Relaxed structures from a DFT study of N on O's site in Y2O3 (Ia-3)

They can include metastable forms and reference structures, such as a clean host or a free molecule. Learned potentials proposed many of the starting structures, and made any amorphous part.

A periodic cell (NO47Y32, charge +1), relaxed in HSE06:
80
Lattice="0 0 -10.6087 0 10.6087 0 10.6087 0 0" pbc="T T T"
Y 5.3 0.009 -10.598
Y 2.669 3.015 -10.602
Y 5.295 5.31 -10.59
Y 10.605 5.338 -10.593
Y 7.943 7.643 -10.575
Y 2.647 8.287 -10.583
Y 10.595 10.584 -10.585
O 3.806 1.387 -9.57
O 6.797 3.933 -9.563
O 1.473 6.695 -9.563
O 9.119 9.227 -9.56
O 9.561 1.502 -9.248
O 1.03 3.82 -9.248
O 6.344 6.799 -9.221
O 4.258 9.117 -9.231
O 6.67 1.05 -9.132
O 3.927 4.265 -9.125
O 9.223 6.359 -9.104
O 1.375 9.555 -9.11
Y 5.299 2.651 -8.302
Y 10.6 7.966 -8.286
Y 2.991 0.008 -7.954
Y 2.329 5.331 -7.985
Y 8.266 10.595 -7.978
Y 7.615 5.306 -7.949
Y 10.606 2.651 -7.617
Y 5.298 7.961 -7.607
O 1.376 1.037 -6.819
O 9.229 4.269 -6.762
O 3.929 6.357 -6.777
O 6.665 9.562 -6.78
O 4.259 1.497 -6.692
O 6.354 3.799 -6.682
O 1.054 6.808 -6.673
O 9.529 9.114 -6.684
O 9.053 1.358 -6.435
O 1.536 3.971 -6.434
O 6.796 6.681 -6.351
O 3.803 9.233 -6.351
Y 2.629 2.396 -5.353
Y 7.942 2.927 -5.365
Y 0.076 5.31 -5.35
Y 5.269 0.001 -5.307
Y 10.544 0.031 -5.342
Y 5.323 5.316 -5.306
Y 2.664 7.64 -5.297
Y 7.94 8.288 -5.304
O 6.763 1.366 -4.269
O 3.847 3.95 -4.269
N 0.509 2.073 -4.227
O 10.092 3.251 -4.218
O 9.124 6.576 -4.248
O 1.484 9.342 -4.247
O 4.267 6.804 -3.921
O 6.332 9.116 -3.921
O 3.813 1.086 -3.822
O 6.803 4.224 -3.824
O 1.387 6.38 -3.819
O 9.208 9.527 -3.821
Y 5.3 2.653 -3.011
Y 10.604 7.967 -2.997
Y 7.605 10.602 -2.65
Y 2.998 5.31 -2.647
Y 8.215 5.403 -2.567
Y 2.359 10.555 -2.578
Y 5.292 7.969 -2.303
Y 0.008 2.641 -2.129
O 6.666 6.376 -1.48
O 3.914 9.562 -1.488
O 9.204 1.017 -1.443
O 6.329 1.488 -1.392
O 4.273 3.825 -1.388
O 1.389 4.299 -1.448
O 9.536 6.84 -1.365
O 1.053 9.098 -1.37
O 1.512 1.36 -1.073
O 9.07 3.964 -1.114
O 3.813 6.687 -1.038
O 6.78 9.236 -1.038
Y 7.928 2.304 0.001

A periodic cell (NO47Y32, charge +3, net moment 2 μB), relaxed in DD-RSH-CAM:
80
Lattice="0 0 -10.6087 0 10.6087 0 10.6087 0 0" pbc="T T T"
Y 7.897 2.285 -10.593
Y 2.701 3.025 -10.594
Y 5.289 5.319 -10.593
Y 0.011 5.374 -10.571
Y 7.932 7.642 -10.568
Y 2.669 8.278 -10.571
Y 10.591 10.55 -10.574
Y 5.314 10.599 -10.592
O 3.808 1.383 -9.573
O 6.791 3.927 -9.569
O 1.48 6.697 -9.55
O 9.123 9.226 -9.553
O 9.565 1.49 -9.245
O 1.036 3.821 -9.245
O 6.349 6.786 -9.215
O 4.25 9.131 -9.215
O 6.684 1.052 -9.136
O 3.917 4.261 -9.138
O 9.23 6.352 -9.099
O 1.373 9.572 -9.099
Y 5.3 2.657 -8.354
Y 10.605 7.96 -8.324
Y 2.339 5.325 -7.982
Y 7.605 5.318 -7.961
Y 3 10.601 -7.963
Y 8.261 10.593 -7.984
Y 10.607 2.654 -7.615
Y 5.303 7.959 -7.61
O 3.926 6.365 -6.764
O 6.675 9.556 -6.762
O 1.396 1.075 -6.693
O 4.298 1.497 -6.718
O 6.308 3.812 -6.715
O 9.209 4.23 -6.705
O 1.065 6.844 -6.697
O 9.536 9.076 -6.698
O 9.091 1.333 -6.394
O 1.507 3.979 -6.393
O 6.795 6.682 -6.353
O 3.807 9.236 -6.354
Y 2.814 2.409 -5.462
Y 7.795 2.904 -5.455
Y 0.064 5.446 -5.439
Y 10.533 10.47 -5.439
Y 5.322 5.346 -5.302
Y 2.688 7.639 -5.294
Y 7.914 8.279 -5.296
Y 5.279 10.571 -5.302
O 6.72 1.359 -4.272
N 0.316 2.293 -4.301
O 3.882 3.952 -4.272
O 10.103 3.209 -4.173
O 9.13 6.588 -4.228
O 1.469 9.332 -4.229
O 3.749 1.119 -3.854
O 6.847 4.196 -3.852
O 4.264 6.803 -3.911
O 6.339 9.116 -3.912
O 1.377 6.374 -3.849
O 9.224 9.543 -3.847
Y 5.302 2.657 -2.999
Y 10.606 7.959 -2.979
Y 3.007 5.325 -2.652
Y 7.594 10.598 -2.652
Y 8.204 5.421 -2.56
Y 2.402 10.493 -2.559
Y 5.301 7.959 -2.288
Y 10.598 2.663 -1.913
O 6.665 6.374 -1.473
O 3.94 9.545 -1.47
O 9.218 1.033 -1.447
O 6.332 1.47 -1.396
O 4.265 3.841 -1.397
O 1.38 4.282 -1.446
O 9.525 6.83 -1.356
O 1.075 9.091 -1.355
O 1.502 1.361 -1.119
O 9.098 3.953 -1.099
O 3.814 6.687 -1.045
O 6.788 9.233 -1.046

A periodic cell (NO47Y32, charge +2, net moment 1 μB), relaxed in DD-RSH-CAM:
80
Lattice="0 0 -10.6087 0 10.6087 0 10.6087 0 0" pbc="T T T"
Y 5.304 0 -10.601
Y 7.913 2.298 -10.6
Y 2.682 3.02 -10.596
Y 5.293 5.317 -10.594
Y 0.002 5.356 -10.581
Y 7.938 7.647 -10.57
Y 2.657 8.28 -10.576
Y 10.593 10.572 -10.578
O 3.815 1.387 -9.57
O 6.787 3.93 -9.564
O 1.471 6.697 -9.55
O 9.126 9.226 -9.549
O 9.56 1.494 -9.243
O 1.033 3.826 -9.241
O 6.35 6.79 -9.217
O 4.255 9.125 -9.227
O 6.675 1.052 -9.141
O 3.922 4.262 -9.135
O 9.224 6.361 -9.107
O 1.375 9.556 -9.115
Y 5.301 2.656 -8.332
Y 10.604 7.962 -8.302
Y 2.332 5.325 -7.984
Y 7.61 5.313 -7.956
Y 2.997 10.604 -7.969
Y 8.263 10.6 -7.984
Y 10.606 2.652 -7.609
Y 5.299 7.959 -7.61
O 1.393 1.044 -6.78
O 3.926 6.361 -6.77
O 6.672 9.558 -6.773
O 4.266 1.501 -6.705
O 6.339 3.805 -6.699
O 9.219 4.254 -6.73
O 1.054 6.808 -6.679
O 9.54 9.114 -6.688
O 9.072 1.348 -6.419
O 1.526 3.965 -6.415
O 6.789 6.686 -6.355
O 3.812 9.233 -6.358
Y 2.721 2.377 -5.424
Y 7.877 2.926 -5.407
Y 0.075 5.363 -5.387
Y 10.541 10.561 -5.41
Y 5.323 5.33 -5.308
Y 2.678 7.638 -5.3
Y 7.925 8.287 -5.303
Y 5.274 10.588 -5.308
O 6.73 1.368 -4.276
O 3.864 3.941 -4.28
N 0.422 2.16 -4.207
O 10.116 3.198 -4.161
O 9.131 6.58 -4.234
O 1.473 9.345 -4.238
O 4.265 6.797 -3.917
O 6.336 9.124 -3.917
O 3.771 1.096 -3.843
O 6.825 4.216 -3.834
O 1.387 6.386 -3.837
O 9.216 9.542 -3.847
Y 5.296 2.655 -3.007
Y 10.603 7.967 -2.994
Y 3.005 5.314 -2.651
Y 7.598 10.606 -2.653
Y 8.207 5.421 -2.555
Y 2.375 10.522 -2.559
Y 5.296 7.965 -2.297
Y 10.603 2.661 -2.02
O 6.668 6.383 -1.47
O 3.921 9.55 -1.478
O 9.21 1.03 -1.437
O 6.332 1.478 -1.396
O 4.267 3.837 -1.393
O 1.387 4.291 -1.437
O 9.53 6.837 -1.363
O 1.063 9.098 -1.367
O 1.507 1.36 -1.09
O 9.076 3.969 -1.108
O 3.817 6.69 -1.045
O 6.78 9.235 -1.046

A periodic cell (NO47Y32, charge +1, net moment 2 μB), relaxed in DD-RSH-CAM:
80
Lattice="0 0 -10.6087 0 10.6087 0 10.6087 0 0" pbc="T T T"
Y 7.933 2.289 -10.593
Y 0.003 5.331 -10.585
Y 7.95 7.605 -10.608
Y 2.656 8.287 -10.594
O 3.808 1.376 -9.583
O 6.787 3.917 -9.563
O 1.483 6.692 -9.554
O 9.131 9.227 -9.578
O 9.567 1.476 -9.226
O 1.043 3.814 -9.229
O 6.351 6.778 -9.229
O 4.253 9.121 -9.228
O 6.684 1.04 -9.137
O 3.918 4.253 -9.137
O 9.223 6.354 -9.121
O 1.378 9.569 -9.12
Y 5.314 2.659 -8.333
Y 10.605 7.943 -8.32
Y 2.31 5.31 -7.964
Y 7.611 5.295 -7.955
Y 3.007 10.597 -7.965
Y 8.285 10.598 -7.982
Y 0.009 2.642 -7.598
Y 5.305 7.947 -7.616
O 9.235 4.235 -6.777
O 3.923 6.35 -6.785
O 6.684 9.55 -6.791
O 1.402 1.048 -6.715
O 4.307 1.468 -6.731
O 6.352 3.81 -6.689
O 1.047 6.797 -6.685
O 9.534 9.089 -6.71
O 9.126 1.346 -6.361
O 1.508 3.933 -6.372
O 6.79 6.679 -6.359
O 3.822 9.222 -6.361
Y 2.809 2.39 -5.428
Y 10.543 10.481 -5.401
Y 7.959 2.985 -5.3
Y 0.012 5.302 -5.302
Y 5.327 5.317 -5.304
Y 2.664 7.608 -5.309
Y 7.928 8.279 -5.304
Y 5.31 10.588 -5.31
O 6.772 1.375 -4.257
O 3.856 3.944 -4.269
O 9.124 6.673 -4.256
O 1.485 9.282 -4.254
N 0.998 1.647 -4.04
O 3.873 1.064 -3.854
O 9.593 3.789 -3.898
O 4.261 6.792 -3.921
O 6.348 9.116 -3.922
O 6.707 4.25 -3.82
O 1.387 6.371 -3.824
O 9.22 9.542 -3.843
Y 5.308 2.655 -3.001
Y 0 7.951 -2.996
Y 3.001 5.312 -2.653
Y 8.296 5.322 -2.654
Y 7.603 10.608 -2.657
Y 2.372 10.535 -2.608
Y 5.313 7.94 -2.303
Y 10.514 2.736 -2.179
O 9.205 1.057 -1.461
O 1.365 4.283 -1.461
O 6.69 6.349 -1.49
O 3.923 9.55 -1.485
O 6.338 1.476 -1.385
O 4.248 3.823 -1.392
O 9.56 6.795 -1.383
O 1.068 9.114 -1.376
O 1.478 1.392 -1.167
O 6.786 9.221 -1.053
O 9.109 3.936 -1.019
O 3.824 6.686 -1.046
Y 2.654 3.006 -0.01
Y 5.306 5.301 -0.005
Y 5.309 10.601 0.001
Y 10.605 10.601 -0.006

A periodic cell (NO47Y32, net moment 1 μB), relaxed in DD-RSH-CAM:
80
Lattice="0 0 -10.6087 0 10.6087 0 10.6087 0 0" pbc="T T T"
Y 7.938 2.303 -10.605
Y 10.596 5.325 -10.599
O 3.816 1.389 -9.575
O 6.774 3.926 -9.562
O 1.475 6.699 -9.564
O 9.118 9.232 -9.572
O 9.553 1.488 -9.227
O 1.036 3.83 -9.228
O 6.344 6.79 -9.231
O 4.254 9.126 -9.241
O 6.679 1.046 -9.136
O 3.912 4.262 -9.13
O 9.213 6.364 -9.123
O 1.378 9.564 -9.135
Y 5.305 2.657 -8.319
Y 10.601 7.959 -8.316
Y 8.297 0.002 -7.965
Y 2.294 5.316 -7.964
Y 7.6 5.306 -7.959
Y 3.005 10.608 -7.972
Y 10.605 2.654 -7.611
Y 5.297 7.958 -7.614
O 1.388 1.056 -6.825
O 9.22 4.258 -6.785
O 3.918 6.352 -6.793
O 6.681 9.561 -6.795
O 4.283 1.468 -6.715
O 6.348 3.821 -6.689
O 1.039 6.793 -6.69
O 9.543 9.111 -6.708
O 9.128 1.374 -6.356
O 1.485 3.932 -6.369
O 6.783 6.691 -6.361
O 3.815 9.223 -6.361
Y 2.7 2.337 -5.361
Y 7.96 3 -5.301
Y 0.001 5.297 -5.3
Y 5.311 5.313 -5.306
Y 2.651 7.602 -5.31
Y 7.947 8.305 -5.31
Y 0.004 10.569 -5.349
Y 5.302 10.605 -5.313
O 6.781 1.384 -4.262
O 3.841 3.935 -4.273
O 9.122 6.687 -4.263
O 1.484 9.225 -4.261
N 1.012 1.578 -3.95
O 9.553 3.825 -3.908
O 4.254 6.792 -3.924
O 6.346 9.127 -3.926
O 3.911 1.052 -3.837
O 6.688 4.26 -3.823
O 1.38 6.354 -3.825
O 9.22 9.553 -3.84
Y 5.299 2.655 -3.01
Y 10.602 7.961 -3.008
Y 7.61 0.005 -2.661
Y 2.995 5.3 -2.66
Y 8.294 5.319 -2.653
Y 2.307 10.607 -2.654
Y 5.297 7.96 -2.309
Y 10.576 2.698 -2.236
O 9.2 1.055 -1.459
O 1.375 4.293 -1.454
O 6.677 6.36 -1.488
O 3.901 9.572 -1.502
O 6.339 1.486 -1.391
O 4.251 3.826 -1.39
O 9.552 6.804 -1.385
O 1.043 9.131 -1.39
O 1.474 1.393 -1.063
O 3.813 6.693 -1.056
O 6.776 9.232 -1.056
O 9.089 3.954 -1.021
Y 5.297 0.007 -0.012
Y 10.597 0.003 -0.007
Y 2.647 3.015 -0.003
Y 5.296 5.311 -0.005
Y 7.945 7.615 -0.005
Y 2.643 8.309 -0.007

A periodic cell (NO47Y32, charge -1), relaxed in DD-RSH-CAM:
80
Lattice="0 0 -10.6087 0 10.6087 0 10.6087 0 0" pbc="T T T"
Y 2.644 3 -10.606
O 3.835 1.383 -9.57
O 6.784 3.919 -9.558
O 1.48 6.688 -9.57
O 9.126 9.22 -9.575
O 9.559 1.485 -9.23
O 1.04 3.83 -9.23
O 6.35 6.784 -9.229
O 4.263 9.12 -9.23
O 6.691 1.044 -9.132
O 3.921 4.258 -9.127
O 9.222 6.348 -9.129
O 1.387 9.548 -9.134
Y 5.304 2.643 -8.309
Y 10.604 7.959 -8.31
Y 3.007 0.003 -7.964
Y 2.298 5.305 -7.963
Y 7.605 5.304 -7.957
Y 8.315 10.602 -7.958
Y 0.005 2.645 -7.61
Y 5.306 7.956 -7.607
O 1.386 1.046 -6.853
O 9.224 4.26 -6.792
O 3.923 6.347 -6.795
O 6.686 9.558 -6.797
O 4.285 1.452 -6.709
O 6.354 3.819 -6.689
O 1.049 6.788 -6.695
O 9.542 9.107 -6.712
O 9.109 1.39 -6.379
O 1.482 3.937 -6.376
O 6.785 6.684 -6.355
O 3.823 9.215 -6.357
Y 0.031 0.045 -5.279
Y 5.306 0 -5.306
Y 2.622 2.298 -5.292
Y 7.97 3.005 -5.3
Y 0.001 5.291 -5.302
Y 5.303 5.297 -5.306
Y 2.649 7.601 -5.304
Y 7.97 8.311 -5.315
O 6.804 1.384 -4.262
O 3.834 3.926 -4.257
O 9.13 6.692 -4.266
O 1.483 9.187 -4.269
N 1.047 1.505 -3.935
O 9.528 3.862 -3.914
O 4.259 6.784 -3.925
O 6.354 9.118 -3.924
O 3.971 1.034 -3.821
O 6.681 4.262 -3.825
O 1.387 6.332 -3.828
O 9.216 9.543 -3.824
Y 5.308 2.646 -3.011
Y 0.007 7.963 -3.017
Y 2.276 0.043 -2.693
Y 3.003 5.289 -2.657
Y 8.306 5.304 -2.655
Y 7.616 10.607 -2.66
Y 0.022 2.628 -2.333
Y 5.296 7.962 -2.307
O 9.21 1.037 -1.469
O 1.393 4.271 -1.47
O 6.679 6.356 -1.483
O 3.934 9.552 -1.473
O 6.351 1.48 -1.388
O 4.261 3.814 -1.383
O 9.558 6.793 -1.39
O 1.038 9.124 -1.389
O 6.794 9.221 -1.053
O 1.482 1.384 -0.991
O 9.097 3.943 -1.03
O 3.82 6.68 -1.049
Y 0.006 0.005 -0.008
Y 7.962 2.3 -0.009
Y 5.304 5.299 -0.004
Y 10.604 5.3 -0.013
Y 7.959 7.603 -0.005
Y 2.648 8.315 -0.018
Y 5.304 10.605 -0.012

A periodic cell (NO47Y32, charge +1), relaxed in DD-RSH-CAM:
80
Lattice="0 0 -10.6087 0 10.6087 0 10.6087 0 0" pbc="T T T"
Y 5.299 0.007 -10.598
Y 2.671 3.02 -10.603
Y 0 5.339 -10.594
Y 5.295 5.31 -10.591
Y 7.944 7.639 -10.572
Y 2.648 8.29 -10.578
Y 10.593 10.583 -10.586
O 3.813 1.39 -9.568
O 6.79 3.929 -9.562
O 1.466 6.698 -9.558
O 9.126 9.224 -9.556
O 9.56 1.493 -9.249
O 1.033 3.827 -9.249
O 6.348 6.792 -9.217
O 4.254 9.125 -9.225
O 6.673 1.052 -9.143
O 3.924 4.263 -9.134
O 9.222 6.361 -9.112
O 1.375 9.553 -9.118
Y 5.3 2.651 -8.308
Y 10.6 7.965 -8.287
Y 2.993 0.008 -7.953
Y 2.325 5.33 -7.985
Y 8.268 10.597 -7.979
Y 7.612 5.306 -7.948
Y 10.606 2.651 -7.617
Y 5.298 7.963 -7.603
O 1.378 1.043 -6.812
O 9.228 4.264 -6.755
O 3.927 6.361 -6.771
O 6.667 9.56 -6.774
O 4.255 1.492 -6.698
O 6.359 3.805 -6.686
O 1.054 6.797 -6.674
O 9.526 9.124 -6.687
O 9.055 1.359 -6.445
O 1.534 3.969 -6.444
O 6.788 6.686 -6.352
O 3.81 9.23 -6.352
Y 2.632 2.393 -5.358
Y 7.946 2.931 -5.366
Y 5.269 0.002 -5.309
Y 10.536 0.037 -5.343
Y 0.081 5.3 -5.349
Y 5.325 5.317 -5.307
Y 2.663 7.634 -5.3
Y 7.938 8.293 -5.305
O 6.752 1.371 -4.269
O 3.86 3.947 -4.269
N 0.509 2.076 -4.212
O 10.086 3.255 -4.202
O 9.134 6.574 -4.239
O 1.474 9.343 -4.237
O 4.265 6.798 -3.917
O 6.332 9.125 -3.916
O 3.803 1.085 -3.826
O 6.811 4.224 -3.826
O 1.393 6.384 -3.827
O 9.202 9.522 -3.829
Y 5.298 2.654 -3.015
Y 10.603 7.966 -3.003
Y 3.005 5.311 -2.647
Y 8.217 5.408 -2.564
Y 2.36 10.545 -2.573
Y 7.599 10.602 -2.649
Y 5.293 7.968 -2.297
Y 0.007 2.642 -2.127
O 6.67 6.378 -1.473
O 3.911 9.557 -1.48
O 9.202 1.022 -1.435
O 6.33 1.479 -1.396
O 4.271 3.835 -1.392
O 1.392 4.295 -1.44
O 9.532 6.833 -1.368
O 1.059 9.102 -1.373
O 1.506 1.361 -1.085
O 9.079 3.962 -1.123
O 3.82 6.691 -1.039
O 6.772 9.232 -1.039
Y 7.927 2.299 -0.001
